Relaxed structures: CsAlTe2

In CsAlTe2, every Te atom was replaced by S or Se. Each began in the structure of CsAlTe2, and the atoms and the lattice relaxed within its symmetry.

CsAlS2 (Ama2), relaxed in PBEsol:
{"group": "Ama2", "cell": {"a": 5.822, "b": 12.472, "c": 7.363}, "sites": [["Al", "4a", 0, 0, 0.3728], ["Cs", "4b", 0.25, 0.1834, 0.9853], ["S", "4b", 0.25, 0.1043, 0.5264], ["S", "4b", 0.25, 0.4067, 0.6983]]}

CsAlSe2 (Ama2), relaxed in r2SCAN+D3(BJ)-ATM:
{"group": "Ama2", "cell": {"a": 6.108, "b": 13.07, "c": 7.519}, "sites": [["Al", "4a", 0, 0, 0.6308], ["Cs", "4b", 0.25, 0.3081, 0.5025], ["Se", "4b", 0.25, 0.0933, 0.8143], ["Se", "4b", 0.25, 0.3943, 0.9695]]}

CsAlSe2 (Ama2), held on the lattice of CsAlTe2, relaxed in r2SCAN:
{"group": "Ama2", "cell": {"a": 6.691, "b": 14.107, "c": 7.855}, "sites": [["Al", "4a", 0, 0, 0.6282], ["Cs", "4b", 0.25, 0.3285, 0.5151], ["Se", "4b", 0.25, 0.0888, 0.7914], ["Se", "4b", 0.25, 0.4046, 0.9825]]}

CsAlSe2 (Ama2), held on the lattice of CsAlTe2, relaxed in PBEsol:
{"group": "Ama2", "cell": {"a": 6.625, "b": 13.708, "c": 7.769}, "sites": [["Al", "4a", 0, 0, 0.6277], ["Cs", "4b", 0.25, 0.3303, 0.5145], ["Se", "4b", 0.25, 0.0919, 0.794], ["Se", "4b", 0.25, 0.4007, 0.981]]}
